Relaxed structures from a DFT study of interstitial Zn in La2O3 (P-3m1)

They can include metastable forms and reference structures, such as a clean host or a free molecule. Learned potentials proposed many of the starting structures, and made any amorphous part.

A periodic cell (La48O72Zn, charge -1, atomic moments summing to 0.5 μB), relaxed in r2SCAN:
121
Lattice="-11.8058 -6.8161 0 0 -13.6322 0 -7.8705 0 12.2532" pbc="T T T"
O -3.927 -13.707 0.012
O -1.903 -10.262 0.02
O -7.884 -6.84 0.025
O -9.93 -16.979 0.084
La -3.916 -11.507 1.443
La -2.162 -7.957 1.446
La -1.95 -1.234 1.439
La -11.825 -18.101 1.524
La -9.836 -14.759 1.474
La -5.875 -14.82 1.486
La -11.711 -11.354 1.48
La -7.846 -11.36 1.495
La -9.839 -7.948 1.504
La -5.927 -7.905 1.497
La -7.906 -4.527 1.483
La -3.873 -4.66 1.572
O -4.068 -9.303 1.94
O -1.789 -5.681 1.973
O -7.847 -15.919 2.14
O -1.909 -12.587 2.101
O -5.914 -12.545 2.135
O -7.902 -9.107 2.142
O -5.941 -5.617 2.091
O -3.926 -2.337 2.132
O -9.799 -12.502 2.157
O -11.776 -9.12 2.157
O -9.855 -5.671 2.156
O -11.915 -15.768 2.261
O -3.591 -7.066 3.192
O -11.809 -18.175 3.932
O -5.86 -14.767 3.944
O -9.684 -14.736 3.91
O -7.85 -11.371 3.949
O -3.891 -11.423 3.852
O -13.755 -8.034 3.89
O -6.144 -7.937 3.927
O -7.85 -4.567 3.932
O -11.841 -11.441 3.958
O -9.889 -7.96 3.955
O -3.867 -4.462 3.994
La -4.152 -9.028 4.387
La -13.756 -19.469 4.507
La -13.886 -12.71 4.498
La -5.823 -5.71 4.541
La -11.498 -15.925 4.627
La -7.776 -15.939 4.605
La -9.824 -12.498 4.62
La -5.877 -12.487 4.593
La -11.83 -9.189 4.611
La -7.968 -9.124 4.63
La -9.817 -5.703 4.609
La -3.911 -2.269 4.626
O -13.718 -15.217 5.02
Zn -13.819 -16.983 5.993
O -5.972 -10.254 6.12
O -9.877 -10.249 6.116
O -15.712 -6.819 6.122
O -9.752 -3.439 6.071
O -5.897 -3.401 6.121
O -11.568 -13.586 6.208
O -7.834 -13.632 6.155
O -13.734 -10.114 6.177
O -11.812 -6.837 6.177
O -7.931 -6.811 6.153
O -4.077 -6.67 6.206
La -11.771 -11.351 7.619
La -7.863 -11.37 7.638
La -15.753 -11.349 7.595
La -5.864 -7.96 7.602
La -7.838 -4.576 7.618
La -5.915 -1.163 7.636
La -15.838 -18.255 7.739
La -9.825 -14.741 7.666
La -13.726 -14.645 7.659
La -13.759 -7.953 7.656
La -9.825 -7.962 7.662
La -11.718 -4.639 7.761
O -15.656 -15.93 8.281
O -11.803 -15.939 8.32
O -9.809 -12.476 8.347
O -5.958 -12.546 8.348
O -13.748 -12.45 8.272
O -15.741 -9.072 8.292
O -11.788 -9.092 8.342
O -7.87 -9.093 8.279
O -5.913 -5.694 8.298
O -7.865 -2.298 8.292
O -13.778 -5.65 8.379
O -9.768 -5.722 8.365
O -17.661 -14.811 10.015
O -15.745 -11.38 10.019
O -9.832 -14.761 10.088
O -13.749 -14.725 10.08
O -11.791 -11.379 10.118
O -7.849 -11.357 10.097
O -17.708 -7.971 10.079
O -13.767 -7.952 10.11
O -9.843 -7.968 10.135
O -7.847 -4.553 10.085
O -15.798 -18.194 10.17
O -11.756 -4.591 10.166
La -15.69 -15.89 10.725
La -17.692 -12.534 10.716
La -13.793 -12.463 10.743
La -15.742 -9.123 10.74
La -7.842 -9.076 10.739
La -7.862 -2.295 10.732
La -17.753 -19.369 10.794
La -11.8 -15.92 10.757
La -9.806 -12.495 10.754
La -11.826 -9.111 10.757
La -13.777 -5.673 10.786
La -9.762 -5.697 10.809
O -19.557 -13.67 12.133
O -13.891 -10.302 12.142
O -13.784 -17.003 12.175
O -15.763 -13.658 12.206
O -17.673 -10.237 12.221
O -19.635 -6.846 12.21
O -9.78 -3.369 12.209
O -11.81 -6.859 12.251

A periodic cell (La48O72Zn, charge +1, atomic moments summing to 0.7 μB), relaxed in r2SCAN:
121
Lattice="-11.8058 -6.8161 0 0 -13.6322 0 -7.8705 0 12.2532" pbc="T T T"
O -10.005 -17.03 0.018
O -0.089 -13.603 0.003
O -5.907 -10.25 0.04
O -9.838 -10.249 0.031
O -1.978 -10.245 0.016
O -5.772 -3.384 0.006
O -7.891 -7.036 0.165
La -11.864 -18.145 1.548
La -9.846 -14.785 1.511
La -5.909 -14.811 1.477
La -11.789 -11.369 1.514
La -7.885 -11.386 1.503
La -3.966 -11.355 1.515
La -5.98 -8 1.508
La -1.946 -7.922 1.494
La -7.894 -4.588 1.476
La -1.975 -1.145 1.509
La -9.825 -8.008 1.557
La -3.903 -4.519 1.559
O -7.889 -15.965 2.117
O -3.931 -9.078 2.149
O -9.87 -5.691 2.12
O -5.91 -5.681 2.106
O -11.818 -15.888 2.211
O -9.845 -12.519 2.184
O -5.891 -12.522 2.171
O -2.032 -12.499 2.2
O -7.9 -9.157 2.249
O -11.824 -9.11 2.177
O -1.948 -5.667 2.192
O -3.929 -2.262 2.196
O -5.939 -14.816 3.913
O -13.768 -14.736 3.934
O -13.766 -7.974 3.942
O -5.948 -7.931 3.927
O -7.896 -4.583 3.921
O -11.825 -18.181 3.966
O -9.809 -14.777 3.984
O -11.791 -11.366 3.981
O -7.878 -11.405 3.97
O -9.868 -7.946 4.007
O -3.947 -4.563 3.985
O -3.963 -11.312 4.123
La -3.946 -8.955 4.514
La -13.765 -19.372 4.586
La -7.871 -15.957 4.599
La -11.802 -15.891 4.635
La -5.95 -12.578 4.566
La -13.763 -12.484 4.634
La -9.841 -12.505 4.635
La -11.829 -9.112 4.632
La -9.856 -5.673 4.614
La -5.929 -5.677 4.603
La -3.946 -2.271 4.633
La -7.897 -9.121 4.652
O -3.949 -0.072 6.037
O -13.735 -16.964 6.13
O -11.82 -13.656 6.132
O -13.764 -10.205 6.125
O -9.809 -10.242 6.141
O -5.982 -10.154 6.142
O -3.958 -6.856 6.108
O -7.874 -6.812 6.148
O -9.858 -3.445 6.112
O -5.952 -3.411 6.114
O -7.772 -13.633 6.187
O -11.928 -6.781 6.186
La -15.762 -17.96 7.049
La -13.775 -14.768 7.641
La -9.85 -14.79 7.636
La -15.751 -11.378 7.64
La -11.8 -11.372 7.639
La -9.841 -7.965 7.647
La -5.926 -7.948 7.64
La -11.863 -4.567 7.648
La -7.889 -4.569 7.633
La -5.93 -1.159 7.648
La -7.837 -11.378 7.662
La -13.779 -7.966 7.652
O -15.754 -16.002 8.276
O -11.815 -15.928 8.292
O -13.782 -12.503 8.283
O -9.83 -12.513 8.276
O -5.671 -12.393 8.311
O -15.757 -9.143 8.265
O -11.808 -9.1 8.28
O -7.883 -9.105 8.304
O -9.873 -5.687 8.284
O -5.906 -5.688 8.3
O -14.033 -5.569 8.316
O -7.891 -2.298 8.289
Zn -15.76 -6.161 9.184
O -17.692 -14.791 10.076
O -13.812 -14.791 10.07
O -9.857 -14.782 10.067
O -15.745 -11.354 10.092
O -11.825 -11.376 10.072
O -7.886 -11.398 10.066
O -13.686 -7.955 10.128
O -9.841 -7.964 10.08
O -17.827 -7.949 10.124
O -11.818 -4.578 10.059
O -7.87 -4.572 10.081
O -15.761 -18.305 10.554
La -15.75 -15.952 10.72
La -11.824 -15.91 10.739
La -17.693 -12.507 10.743
La -13.796 -12.508 10.736
La -9.882 -12.522 10.742
La -11.787 -9.12 10.746
La -7.871 -9.1 10.747
La -15.764 -9.038 10.722
La -9.822 -5.701 10.736
La -7.914 -2.312 10.745
La -17.904 -19.332 10.984
La -13.612 -5.692 10.97
O -15.75 -13.654 12.25
O -11.816 -13.642 12.231
O -11.756 -6.781 12.247
O -9.861 -3.414 12.244
O -7.88 -6.842 12.25

A periodic cell (La24O36Zn, charge +2), relaxed in r2SCAN:
61
Lattice="7.8705 0 -6.1266 -3.9353 6.8161 -6.1266 3.9353 6.8161 6.1266" pbc="T T T"
O 5.907 5.753 -8.378
O 1.978 5.786 -8.287
O 3.651 9.074 -8.214
La 3.989 4.555 -7.695
La 5.813 7.998 -7.676
La 1.979 7.756 -7.098
O 5.895 3.566 -6.373
O -0.055 6.77 -6.159
O 5.843 10.197 -6.175
O 1.954 3.409 -6.085
O 4.011 6.727 -6.128
O 7.881 6.744 -6.073
O -3.803 6.775 -6.129
O 1.94 10.279 -5.931
La 8.086 2.202 -4.994
La 3.805 2.214 -4.91
La -1.951 5.681 -4.655
La 5.922 5.696 -4.692
La 3.969 9.138 -4.557
La 7.869 9.079 -4.623
La 5.925 12.602 -4.556
La 2.045 5.525 -4.509
La 0.025 9.123 -4.517
O 5.963 1.374 -4.345
O 1.997 7.865 -4.066
O 0.014 4.508 -3.952
O 5.907 7.931 -3.952
O 7.843 11.357 -3.997
O 7.748 4.333 -3.941
O 4.065 4.38 -3.942
O -1.982 8.001 -3.938
O 4.006 11.389 -3.927
Zn 5.996 2.935 -3.091
O 4.292 2.248 -2.207
O 2.009 5.636 -2.168
O 5.913 5.574 -2.164
O 3.92 9.063 -2.167
O 1.995 12.477 -2.174
O 0.072 2.238 -2.089
O 9.813 5.692 -2.144
O 0.005 9.057 -2.115
O 7.843 9.057 -2.139
La 2.131 1.111 -1.611
La -0.063 4.575 -1.55
La 5.873 7.861 -1.563
La 1.969 7.915 -1.494
La 9.851 7.985 -1.527
La 3.955 11.342 -1.492
La 0.013 11.371 -1.464
La 3.927 4.541 -1.396
La 7.931 4.576 -1.377
O 2.114 3.361 0.004
O 3.903 6.759 -0.004
O 7.815 6.77 -0.006
O 1.997 10.188 0.018
La 5.892 5.626 1.537
La 3.913 9.063 1.518
La 1.914 5.654 1.569
O 3.889 4.558 2.248
O 1.961 7.939 2.195
O 5.936 7.957 2.158

A periodic cell (La48O72Zn), relaxed in r2SCAN:
121
Lattice="-11.8058 -6.8161 0 0 -13.6322 0 -7.8705 0 12.2532" pbc="T T T"
O -5.892 -16.98 0.008
O -3.955 -13.624 0.005
O -9.849 -10.229 0.011
O -5.92 -10.224 -0.001
O -7.901 -6.859 0.029
O -11.801 -6.829 0.011
O -3.942 -6.827 0.025
O -1.98 -3.411 0.01
O -9.848 -17.055 0.083
La -11.799 -18.188 1.508
La -9.85 -14.801 1.502
La -5.909 -14.767 1.514
La -7.895 -11.371 1.509
La -3.963 -11.361 1.514
La -11.821 -11.35 1.511
La -9.838 -7.954 1.504
La -5.932 -7.948 1.522
La -7.903 -4.543 1.486
La -3.943 -4.52 1.507
La -1.965 -1.124 1.509
La -2.034 -7.93 1.555
O -9.867 -12.519 2.14
O -5.915 -5.663 2.142
O -11.852 -15.901 2.151
O -7.878 -15.904 2.169
O -5.924 -12.491 2.174
O -1.98 -12.482 2.15
O -11.81 -9.088 2.173
O -7.877 -9.11 2.184
O -3.977 -9.094 2.197
O -9.851 -5.694 2.182
O -1.982 -5.662 2.184
O -3.934 -2.252 2.177
O -11.811 -18.176 3.945
O -9.869 -14.794 3.933
O -3.949 -11.368 3.944
O -13.767 -7.945 3.948
O -7.901 -4.539 3.938
O -3.943 -4.518 3.941
O -13.813 -14.752 3.99
O -5.921 -14.765 3.973
O -11.818 -11.353 3.951
O -7.899 -11.382 3.951
O -9.833 -7.962 3.979
O -5.922 -7.931 3.972
La -13.791 -19.304 4.625
La -11.84 -15.91 4.606
La -7.894 -15.906 4.604
La -13.789 -12.47 4.617
La -9.868 -12.524 4.598
La -5.911 -12.489 4.628
La -11.812 -9.082 4.616
La -7.868 -9.116 4.616
La -3.967 -9.113 4.632
La -9.858 -5.683 4.615
La -5.916 -5.637 4.578
La -3.937 -2.247 4.615
O -5.909 -10.235 6.042
O -13.774 -17.064 6.102
O -9.854 -17.042 6.124
O -11.81 -13.631 6.106
O -7.955 -13.632 6.116
O -9.835 -10.268 6.143
O -13.784 -10.224 6.114
O -15.718 -6.82 6.098
O -11.813 -6.814 6.12
O -4.005 -6.748 6.132
O -5.927 -3.42 6.109
O -7.838 -6.784 6.152
La -5.891 -7.804 7.515
La -13.753 -14.752 7.617
La -9.855 -14.784 7.631
La -11.819 -11.354 7.629
La -7.943 -11.429 7.593
La -15.74 -11.343 7.632
La -9.849 -7.956 7.636
La -13.786 -7.943 7.629
La -11.828 -4.549 7.632
La -7.903 -4.538 7.637
La -5.916 -1.188 7.622
La -15.767 -18.175 7.674
O -15.677 -15.818 8.232
O -5.936 -12.634 8.227
O -11.815 -15.913 8.29
O -13.784 -12.483 8.284
O -9.878 -12.518 8.299
O -15.742 -9.091 8.293
O -11.821 -9.09 8.284
O -7.903 -9.057 8.288
O -13.776 -5.687 8.289
O -9.855 -5.681 8.293
O -5.914 -5.639 8.305
O -7.896 -2.282 8.299
Zn -6.096 -10.001 9.195
O -13.76 -14.754 10.076
O -9.847 -14.778 10.091
O -17.758 -14.732 10.106
O -15.756 -11.361 10.089
O -11.83 -11.359 10.08
O -7.981 -11.365 10.135
O -17.722 -7.971 10.091
O -13.794 -7.963 10.082
O -9.901 -7.931 10.08
O -11.81 -4.537 10.089
O -7.885 -4.544 10.096
O -15.631 -18.239 10.155
La -17.717 -19.318 10.717
La -11.813 -15.902 10.746
La -17.722 -12.498 10.749
La -13.792 -12.492 10.739
La -15.761 -9.089 10.75
La -11.853 -9.101 10.747
La -9.854 -5.657 10.749
La -15.692 -15.893 10.755
La -9.876 -12.512 10.751
La -13.745 -5.707 10.759
La -7.878 -2.269 10.75
La -8.047 -9.019 10.892
O -15.734 -13.657 12.238
O -9.891 -10.151 12.242
O -7.952 -6.844 12.236

A periodic cell (La24O36Zn, charge -2, atomic moments summing to 1.1 μB), relaxed in r2SCAN:
61
Lattice="7.8705 0 -6.1266 -3.9353 6.8161 -6.1266 3.9353 6.8161 6.1266" pbc="T T T"
O 1.873 5.582 -8.218
O 5.927 5.639 -8.221
O 3.917 9.016 -8.183
La 3.921 4.494 -7.572
La 1.932 7.832 -7.598
La 5.919 7.894 -7.613
O 2.185 3.492 -6.075
O 3.913 6.69 -6.133
O -0.065 6.784 -6.071
O 5.965 10.188 -6.122
O 5.819 3.321 -6.038
O 7.861 13.515 -6.042
La 3.954 9.023 -4.847
La 1.953 5.614 -4.656
La 3.896 2.18 -4.607
La 7.833 2.191 -4.598
La -2.01 5.61 -4.578
La 5.872 5.598 -4.645
La -0.049 9.08 -4.624
La 7.931 9.069 -4.617
La 5.903 12.428 -4.579
O 1.914 7.911 -4.121
O 5.956 7.879 -4.133
O 3.999 11.297 -4.019
O 5.91 1.065 -3.891
O 7.79 4.403 -3.906
O -0.028 4.538 -3.889
O 3.936 4.455 -3.944
O -2.016 7.917 -3.92
O 7.832 11.329 -3.833
O 3.951 9.063 -2.676
O 1.952 5.621 -2.281
O 5.928 5.661 -2.277
O -0.039 9.02 -2.184
O 7.871 9.053 -2.164
O 3.944 2.145 -2.113
O 9.74 5.622 -2.052
O 2.043 12.356 -2.051
O 0.011 2.235 -1.83
La 1.974 7.936 -1.671
La 5.861 7.983 -1.666
La 3.945 4.422 -1.586
La 7.768 4.507 -1.46
La 3.938 11.072 -1.452
La 2.008 1 -1.374
La 0.056 4.578 -1.417
La 9.773 7.904 -1.391
La -0.043 11.301 -1.429
O 3.833 8.718 -0.337
O 5.871 3.421 -0.03
O 0.028 6.689 -0.012
O 2.001 3.383 0.096
Zn 3.936 6.77 0.051
O 7.93 6.819 0.077
O 1.643 10.393 0.113
La 1.873 5.573 1.678
La 5.975 5.563 1.687
La 3.958 9.072 1.846
O 3.917 4.484 2.29
O 1.947 7.903 2.345
O 5.93 7.877 2.385

A periodic cell (La24O36Zn, charge -4), relaxed in r2SCAN:
61
Lattice="7.8705 0 -6.1266 -3.9353 6.8161 -6.1266 3.9353 6.8161 6.1266" pbc="T T T"
O 4.172 9.119 -8.361
O 5.96 5.659 -8.288
O 2.149 5.586 -8.188
La 6.048 7.912 -7.682
La 2.383 7.821 -7.643
La 4.085 4.488 -7.505
O 4.235 6.968 -6.218
O 6.002 3.453 -6.127
O 7.842 6.963 -6.062
O 6.065 10.143 -6.062
O 2.418 10.287 -5.953
O -0.059 6.431 -5.934
La 0.036 9.043 -4.784
La 3.863 2.304 -4.571
La 7.882 2.39 -4.61
La -1.987 5.643 -4.634
La 1.811 5.556 -4.584
La 5.938 5.754 -4.575
La 4.017 9.07 -4.599
La 5.976 12.445 -4.554
La 7.88 9.073 -4.549
O 3.942 4.767 -4.23
O 6.12 1.02 -4.117
O -1.926 7.936 -4.1
O 2.002 7.934 -4.112
O -0.131 4.408 -3.914
O 7.837 4.646 -3.893
O 4.084 11.314 -3.857
O 5.957 7.979 -3.787
O 7.923 11.296 -3.819
O 2.366 3.124 -2.737
O 0.037 9.094 -2.302
O 9.841 5.6 -2.179
O 1.747 5.861 -2.229
O 1.935 12.366 -2.225
O -0.181 2.11 -2.119
O 5.839 5.785 -2.071
O 3.94 9.106 -2.141
O 7.869 9.059 -1.992
Zn 4.123 2.19 -1.891
La 1.779 1.013 -1.572
La 3.749 4.787 -1.608
La -0.023 11.302 -1.551
La 0.063 4.38 -1.549
La 7.771 4.529 -1.513
La 1.963 8.043 -1.535
La 3.998 11.435 -1.491
La 9.759 7.811 -1.392
La 5.864 8.005 -1.359
O 3.662 6.885 -0.094
O 0.025 13.38 -0.08
O 7.945 6.638 -0.01
O 1.866 10.153 0.017
O 5.738 10.232 0.025
O 1.69 3.625 0.15
La 6.04 5.53 1.509
La 1.956 5.679 1.497
La 3.903 9.023 1.561
O 5.772 7.756 1.846
O 3.952 4.501 2.02
O 1.905 7.907 2.277

A periodic cell (La48O72Zn, charge -4), relaxed in r2SCAN:
121
Lattice="-11.8058 -6.8161 0 0 -13.6322 0 -7.8705 0 12.2532" pbc="T T T"
O -3.958 -13.587 0.041
O -9.846 -10.214 0.047
O -11.818 -13.57 0.092
O -5.832 -10.285 0.098
O -2.054 -10.271 0.076
O -1.901 -3.411 0.1
O -10.202 -16.862 0.193
O -7.823 -7.233 0.222
O -5.533 -3.204 0.219
La -7.845 -4.554 1.402
La -11.832 -18.135 1.534
La -9.928 -14.797 1.514
La -5.852 -14.78 1.528
La -9.753 -7.998 1.522
La -3.898 -4.445 1.529
La -11.803 -11.361 1.561
La -7.84 -11.408 1.57
La -3.939 -11.362 1.591
La -5.925 -8.013 1.551
La -2.007 -7.947 1.565
La -1.918 -1.115 1.567
O -7.881 -15.911 2.085
O -9.819 -5.679 2.094
O -5.875 -5.681 2.09
O -9.83 -12.499 2.206
O -11.777 -9.084 2.216
O -1.963 -5.682 2.224
O -11.906 -15.884 2.283
O -5.888 -12.504 2.275
O -1.981 -12.498 2.259
O -7.841 -9.199 2.299
O -3.927 -9.108 2.281
O -3.851 -2.187 2.29
O -9.873 -14.81 3.921
O -7.855 -4.545 3.924
O -3.942 -4.488 3.936
O -11.777 -18.186 3.971
O -5.91 -14.79 3.985
O -13.815 -14.745 4.041
O -11.801 -11.36 3.988
O -7.865 -11.425 4.04
O -13.703 -7.935 4.023
O -9.782 -7.946 3.952
O -5.903 -7.933 3.986
O -3.94 -11.363 4.057
La -7.891 -15.91 4.571
La -13.804 -12.474 4.638
La -9.839 -12.546 4.634
La -11.752 -9.076 4.637
La -9.807 -5.679 4.58
La -5.885 -5.659 4.581
La -13.761 -19.301 4.698
La -11.846 -15.913 4.656
La -5.891 -12.526 4.714
La -7.842 -9.13 4.668
La -3.951 -9.09 4.713
La -3.901 -2.228 4.66
O -8.001 -13.776 6.024
O -3.975 -6.639 6.029
O -13.688 -17.04 6.079
O -11.801 -13.634 6.096
O -13.763 -10.23 6.107
O -9.841 -10.236 6.095
O -5.982 -10.154 6.078
O -11.663 -6.844 6.057
O -7.853 -6.763 6.12
O -9.794 -3.423 6.108
O -5.929 -3.422 6.118
O -3.9 -0.078 6.067
La -13.711 -14.751 7.624
La -9.815 -14.782 7.613
La -15.739 -11.364 7.614
La -11.8 -11.363 7.594
La -7.895 -11.323 7.629
La -13.778 -7.983 7.637
La -9.845 -7.926 7.608
La -5.945 -7.918 7.633
La -11.769 -4.534 7.642
La -7.857 -4.543 7.602
La -5.909 -1.206 7.627
La -15.807 -18.132 7.697
O -15.718 -15.679 8.032
O -6.068 -12.622 7.995
O -13.577 -5.794 8.141
O -9.883 -12.539 8.235
O -7.903 -9.062 8.202
O -11.774 -15.898 8.251
O -13.77 -12.459 8.258
O -15.743 -9.108 8.254
O -11.751 -9.115 8.254
O -9.777 -5.7 8.296
O -5.889 -5.606 8.287
O -7.903 -2.299 8.306
O -17.305 -17.274 9.59
O -13.75 -14.651 10.05
O -11.816 -11.38 10.034
O -8.121 -11.39 10.033
O -9.89 -14.809 10.084
O -17.811 -14.536 10.06
O -15.719 -11.283 10.083
O -13.649 -8.118 10.068
O -17.807 -8.005 10.073
O -9.77 -7.992 10.07
O -11.607 -4.575 10.092
O -7.853 -4.522 10.089
Zn -15.579 -18.255 10.408
La -17.974 -19.34 10.668
La -11.912 -15.958 10.714
La -15.826 -15.64 10.651
La -11.681 -9.166 10.75
La -7.726 -9.172 10.651
La -15.75 -8.96 10.714
La -13.419 -5.895 10.723
La -9.945 -12.577 10.759
La -17.672 -12.356 10.768
La -13.791 -12.427 10.755
La -9.709 -5.754 10.759
La -7.942 -2.279 10.764
O -7.985 -13.653 12.246
O -15.714 -13.51 12.241
O -11.671 -6.933 12.244

A periodic cell (La24O36Zn, charge -3, atomic moments summing to 0.5 μB), relaxed in r2SCAN:
61
Lattice="7.8705 0 -6.1266 -3.9353 6.8161 -6.1266 3.9353 6.8161 6.1266" pbc="T T T"
O 3.878 9.065 -8.409
O 2.061 5.743 -8.255
O 5.687 5.775 -8.254
La 1.973 7.984 -7.658
La 5.811 7.997 -7.692
La 3.868 4.778 -7.023
O 5.591 10.02 -6.231
O 0.029 6.853 -6.076
O 3.79 7.011 -6.147
O 1.96 10.184 -6.148
O 6.287 3.582 -5.996
O 1.674 3.658 -5.985
O 7.85 11.385 -5.292
La 7.889 8.928 -5.138
La 7.893 2.267 -4.68
La 3.961 2.181 -4.629
La -2.069 5.622 -4.553
La 6.085 5.594 -4.569
La 1.841 5.707 -4.55
La 3.995 9.027 -4.605
La 0.016 9.051 -4.614
La 5.88 12.356 -4.56
O 3.94 4.555 -4.171
O 5.944 7.821 -4.117
O 5.91 1.062 -4.028
O 8.023 4.531 -3.88
O -0.109 4.643 -3.906
O -1.929 7.934 -3.946
O 1.958 7.964 -3.877
O 3.925 11.271 -3.875
Zn 8.078 9.803 -2.733
O 0.078 2.3 -2.278
O 3.949 2.302 -2.178
O 1.965 5.62 -2.175
O 5.946 5.623 -2.2
O 9.966 5.676 -2.163
O 4.041 8.952 -2.191
O 2.028 12.524 -2.177
O 0.02 9.063 -2.031
La 3.963 4.553 -1.551
La 6.028 7.94 -1.634
La 9.955 7.941 -1.565
La 1.983 1.154 -1.529
La 7.956 4.516 -1.486
La -0.141 4.552 -1.538
La 2.09 7.915 -1.506
La 4.002 11.289 -1.499
La 0.11 11.392 -1.513
O 7.948 9.077 -0.792
O 0.104 0.356 -0.157
O 2.263 10.08 -0.185
O -0.013 6.637 -0.054
O 4.005 6.639 -0.125
O 2.054 3.347 0.025
O 7.937 6.402 0.119
La 2.065 5.592 1.467
La 5.971 5.635 1.46
La 3.914 9.156 1.477
O 2.052 7.806 1.885
O 4.021 4.474 2.141
O 5.912 7.921 2.064

A periodic cell (La48O72Zn, charge -3, atomic moments summing to 0.5 μB), relaxed in r2SCAN:
121
Lattice="-11.8058 -6.8161 0 0 -13.6322 0 -7.8705 0 12.2532" pbc="T T T"
O -11.801 -13.604 0.044
O -7.904 -6.816 0.044
O -3.972 -6.603 0.031
O -5.905 -3.405 0.009
O -9.824 -17.027 0.055
O -3.884 -14.008 0.069
O -6.244 -9.965 0.14
O -1.618 -9.955 0.184
La -11.796 -18.11 1.494
La -9.779 -14.762 1.498
La -5.847 -14.8 1.469
La -11.786 -11.364 1.537
La -3.901 -11.399 1.514
La -7.838 -11.326 1.461
La -9.876 -7.942 1.521
La -3.976 -4.564 1.51
La -7.905 -4.534 1.52
La -1.989 -1.164 1.494
La -6.063 -7.939 1.588
La -1.832 -7.935 1.576
O -3.948 -9.045 1.988
O -5.865 -12.52 2.093
O -1.942 -12.511 2.132
O -11.805 -9.118 2.125
O -7.838 -15.912 2.17
O -9.823 -12.485 2.167
O -9.848 -5.689 2.177
O -5.971 -5.669 2.192
O -1.952 -5.641 2.195
O -3.91 -2.329 2.227
O -11.704 -15.83 2.27
O -7.987 -9.076 2.275
O -11.817 -18.118 3.89
O -5.869 -14.772 3.92
O -7.776 -11.396 3.864
O -4.012 -4.615 3.898
O -13.792 -14.82 3.958
O -9.755 -14.779 3.969
O -3.928 -11.341 4.005
O -5.929 -7.982 3.96
O -13.772 -7.948 3.982
O -9.892 -7.941 4.016
O -7.894 -4.544 3.969
O -11.792 -11.392 4.066
La -13.732 -19.299 4.625
La -11.753 -15.886 4.64
La -7.811 -15.913 4.612
La -13.869 -12.515 4.585
La -9.717 -12.509 4.567
La -5.876 -12.527 4.602
La -11.83 -9.071 4.628
La -3.968 -9.092 4.595
La -9.888 -5.665 4.643
La -5.946 -5.698 4.637
La -3.923 -2.326 4.629
La -7.917 -9.133 4.668
O -7.747 -13.668 6.039
O -14.065 -10.439 5.977
O -9.536 -10.433 5.99
O -4.005 -6.882 6.042
O -11.836 -6.442 6.028
O -13.793 -17.063 6.141
O -11.801 -13.778 6.066
O -5.903 -10.215 6.128
O -7.868 -6.827 6.147
O -9.835 -3.437 6.121
O -5.895 -3.431 6.084
O -15.749 -6.847 6.161
O -11.811 -9.05 6.985
La -11.796 -11.529 7.119
La -15.754 -18.203 7.625
La -13.775 -14.848 7.605
La -9.817 -14.85 7.608
La -15.694 -11.375 7.633
La -5.922 -7.969 7.631
La -11.822 -4.569 7.626
La -7.865 -4.588 7.634
La -5.874 -1.135 7.625
La -7.91 -11.364 7.653
La -13.745 -8.018 7.712
La -9.894 -8.024 7.734
O -9.775 -12.652 8.131
O -13.802 -12.633 8.124
O -15.773 -15.927 8.291
O -11.797 -15.919 8.27
O -5.897 -12.515 8.3
O -15.726 -9.084 8.291
O -7.894 -9.058 8.296
O -13.801 -5.695 8.308
O -9.833 -5.691 8.302
O -5.897 -5.706 8.285
O -7.821 -2.311 8.271
Zn -11.688 -10.597 9.5
O -9.785 -14.805 10.042
O -15.771 -18.161 10.089
O -17.741 -14.778 10.087
O -13.793 -14.785 10.059
O -15.737 -11.409 10.085
O -7.841 -11.387 10.104
O -17.682 -7.956 10.074
O -13.677 -7.84 10.143
O -11.815 -4.526 10.069
O -7.846 -4.546 10.071
O -9.965 -7.822 10.165
La -13.708 -12.47 10.615
La -17.713 -19.335 10.747
La -15.766 -15.884 10.732
La -11.787 -15.88 10.722
La -17.701 -12.512 10.74
La -9.825 -12.518 10.665
La -15.666 -9.105 10.724
La -7.981 -9.09 10.729
La -13.779 -5.608 10.748
La -7.826 -2.275 10.738
La -9.845 -5.597 10.755
La -11.835 -8.819 11.357
O -11.776 -11.328 11.467
O -15.788 -13.675 12.234
O -17.7 -10.243 12.241
O -19.647 -6.844 12.21
O -9.809 -3.412 12.235

A periodic cell (La24O36Zn, charge +1, atomic moments summing to 0.8 μB), relaxed in r2SCAN:
61
Lattice="7.8705 0 -6.1266 -3.9353 6.8161 -6.1266 3.9353 6.8161 6.1266" pbc="T T T"
Zn 4.119 7.163 -9.145
O 5.858 5.784 -8.261
O 1.87 5.67 -8.227
O 3.936 8.989 -8.205
La 3.887 4.542 -7.596
La 1.823 7.976 -7.532
La 6.069 8.057 -7.362
O 1.966 3.384 -6.095
O 5.898 3.49 -6.081
O -0.08 6.85 -6.086
O 1.896 10.168 -6.132
O 5.916 10.218 -6.139
O 3.882 6.755 -5.968
La 7.805 2.481 -4.826
La -1.946 5.621 -4.69
La 3.903 2.262 -4.583
La 1.971 5.676 -4.597
La 5.817 5.686 -4.553
La 3.886 9.049 -4.583
La -0.081 9.069 -4.556
La 5.869 12.491 -4.582
La 7.898 9.098 -4.522
O 5.913 1.187 -3.963
O 5.902 7.963 -3.952
O 3.91 11.325 -3.962
O -0.03 4.549 -3.944
O 3.902 4.514 -3.897
O 7.827 4.568 -3.918
O -2.104 7.968 -3.948
O 1.912 7.953 -3.937
O 7.861 11.313 -3.941
O 9.79 5.65 -2.164
O 1.947 5.687 -2.154
O 3.932 9.058 -2.16
O 1.956 12.482 -2.165
O -0.041 2.303 -2.106
O 3.866 2.263 -2.139
O 5.872 5.668 -2.117
O 0.002 9.098 -2.142
O 7.866 9.083 -2.1
La -0.049 4.612 -1.553
La 1.907 1.11 -1.511
La 3.902 4.544 -1.472
La 7.838 4.504 -1.483
La 1.981 7.942 -1.486
La 5.894 7.935 -1.478
La 9.816 7.897 -1.486
La 3.903 11.318 -1.508
La -0.029 11.392 -1.492
O 3.895 6.823 0.017
O 7.866 6.765 0.035
O 0.007 6.87 -0.014
O 1.879 3.457 0.062
O 1.99 10.242 0.061
La 1.959 5.685 1.532
La 5.883 5.657 1.52
La 3.924 9.081 1.542
O 3.907 4.534 2.177
O 1.971 7.942 2.22
O 5.873 7.928 2.184
O 3.899 6.771 6.04
